Magnetic moments of Mg3MnV8O16 (Cm)

The starting structure is that of Mg3FeCr8O16 (R3m), with Fe replaced by Mn, and Cr replaced by V.

VASP relaxed the atoms and the lattice in PBE+U, with PBE PAW potentials (O, Mg, V_pv, Mn_pv), a 520 eV cutoff, Gaussian smearing of 0.05 eV, U = 3.25 eV on V d, U = 3.9 eV on Mn d and 5×5×5 k-points along the computed cell's own vectors. r2SCAN was run once at that geometry, with no U, from the same starting spins. The spins are collinear and spin–orbit coupling is left out, so no moment has an orbital part. An atom's moment is the part within a sphere round it, so the atoms' moments needn't add up to the cell's. In a test, such moments on V to Ni lay typically 0.2 to 0.4 μB from measured ordered moments. In a test, a search of spin orders like the one below ended with antiparallel spins for three in four known antiferromagnets, and with parallel ones for seven in eight ferromagnets.

Computing times, on virtual CPUs of a shared server
Method | k-points | Work | Runs | Total CPU time
PBE+U (VASP) | 5×5×5 | 1 cell of 28 atoms, relaxed | 9 | 29 h
r2SCAN (VASP) | 5×5×5 | 1 cell of 28 atoms, fixed geometry | 1 | 18 h
A total includes any relaxation, mostly from another method's geometry, and further runs for band edges, spin states, other properties or references, whose cells and meshes can differ.

The PBE+U formation energy is against the pure elements, each relaxed by the same method but with no U on V or Mn. It includes the fitted corrections of Wang et al. (2021) that the Materials Project uses: −0.687 eV for each O, −1.700 eV for each V and −1.668 eV for each Mn. In a test on known compounds, such values lay typically 0.05 eV per atom from measured enthalpies, and over 0.18 in one case of ten. It doesn't show whether the crystal is stable against other compounds.

The crystal is monoclinic (Cm). Its 28-atom cell in JSON:
{"lattice_angstrom": [[-6.0527, 0.0, 0.0], [3.0264, -5.2767, 0.024], [3.0264, 1.7139, 9.9221]], "species": ["O", "O", "O", "O", "O", "O", "O", "O", "O", "O", "O", "O", "O", "O", "O", "O", "Mg", "Mg", "Mg", "V", "V", "V", "V", "V", "V", "V", "V", "Mn"], "fractional": [[0.7548, 0.8721, 0.6375], [0.7632, 0.3807, 0.1457], [0.7612, 0.6539, 0.8686], [0.7637, 0.1542, 0.3732], [0.7632, 0.1069, 0.8671], [0.7611, 0.6137, 0.3704], [0.2108, 0.1069, 0.8671], [0.223, 0.6137, 0.3704], [0.2428, 0.6259, 0.8598], [0.2435, 0.1247, 0.3622], [0.2366, 0.8468, 0.6264], [0.2418, 0.3528, 0.1309], [0.2393, 0.3854, 0.6305], [0.2395, 0.8897, 0.1298], [0.7766, 0.3854, 0.6305], [0.7799, 0.8897, 0.1298], [0.6248, 0.813, 0.4367], [0.3743, 0.186, 0.5625], [0.3755, 0.6888, 0.0621], [0.9989, 0.9981, 0.9997], [0.0013, 0.5018, 0.5008], [0.9977, 0.2487, 0.7467], [0.0028, 0.7525, 0.2532], [0.997, 0.7472, 0.7485], [0.003, 0.2516, 0.2511], [0.4988, 0.7472, 0.7485], [0.4997, 0.2516, 0.2511], [0.6252, 0.3112, 0.9392]]}

Spin moments in μB, in the same order of atoms:
PBE+U: −0.02 0.01 0.01 0.00 0.02 0.01 0.02 0.01 −0.02 0.00 0.01 −0.01 0.01 0.01 0.01 0.01 0.00 0.00 0.00 −1.84 −1.85 −1.85 −1.86 1.88 1.87 1.88 1.87 4.56
r2SCAN: −0.03 0.01 0.04 0.00 0.03 0.01 0.03 0.01 −0.03 −0.01 0.01 0.00 0.01 0.01 0.01 0.01 0.00 0.00 0.00 −1.74 −1.75 −1.77 −1.78 1.80 1.80 1.80 1.80 4.43

Property | Method and value
Net spin moment of the 28-atom cell | PBE+U gives 5.00 μB, r2SCAN gives 5.00 μB
Formation energy | PBE+U gives −2.654 eV/atom
Volume | PBE+U gives 11.33 Å³ per atom

In PBE+U the state given has antiparallel spins that don't cancel, and a gap at the computed k-points. Its spins started with sizes of 3 μB on V and 5 μB on Mn. The crystal was first relaxed from a start with parallel spins, and two other patterns of signs were then tried at that geometry. The lower lay 217 meV per atom of Mn or V below the first state, so it was relaxed in its turn and is the one given. The first had parallel spins, with a net moment of 21.00 μB for this cell. An order that wasn't tried may lie lower. The relaxation kept the symmetry of the atoms and their starting spins. Any distortions of under 0.02 Å were then averaged out. The crystal started in the space group R3m and ended in Cm. That change may belong to this one state at 0 K, and need not be seen in a sample.